Cubic Ta4CN3 from first principles

Ta4CN3 was built from Nb4CN3 (Pm-3m; itself made from NbN by substitution) by replacing Nb by Ta.

Method
The geometry is from r2SCAN (VASP, 520 eV cutoff) under symmetry constraints. Values from PBEsol (VASP), the machine-learned potential SevenNet-l3i5 and SCAN (VASP) follow a separate relaxation.

Computing times, on virtual CPUs of a shared server
Method | k-points | One run
r2SCAN (VASP) | 9×9×9 | not given
r2SCAN (GPAW) | 9×9×9 | 8.1 min on 8 CPUs
PBEsol (VASP) | 9×9×9 | not given
SCAN (VASP) | 9×9×9 | not given
SevenNet-l3i5 | n/a | under 1 s on 1 CPU
One run is the wall time to compute the 8-atom cell from scratch, at fixed geometry with those k-points, plus any analysis of its bands, orbitals and charges, which differs between methods.

A machine-learned potential finds that this structure, once disturbed, distorts and gains at least 43 meV per atom. The density of states is a broadened average over interpolated bands, and can be 20% or more from the value at the Fermi level itself. The formation energy's elemental references include diamond-cubic C.

Structure
The crystal is cubic (Pm-3m). Its primitive cell in POSCAR format:
Ta4CN3
1.0
4.42 0 0
0 4.42 0
0 0 4.42
C N Ta
1 3 4
Direct
0 0 0
0 0.5 0.5
0.5 0.5 0
0.5 0 0.5
0.5 0 0
0 0 0.5
0.5 0.5 0.5
0 0.5 0

Properties
Formation energy (eV/atom): r2SCAN gives −0.916, PBEsol gives −0.974, SevenNet-l3i5 gives −0.839, SCAN gives −0.840
Volume per atom (Å³): r2SCAN gives 10.79, PBEsol gives 10.62, SevenNet-l3i5 gives 10.87, SCAN gives 10.65
Bulk modulus (GPa): PBEsol gives 356, SevenNet-l3i5 gives 345
Density of states at E_F (states/eV per atom): r2SCAN gives 0.41, PBEsol gives 0.42, SCAN gives 0.41

It has no band gap in r2SCAN, and the states at the Fermi level are mainly Ta d.

Stability
At 0 K, SevenNet-l3i5 finds it unstable, with imaginary vibration at the zone centre (down to 66i cm⁻¹).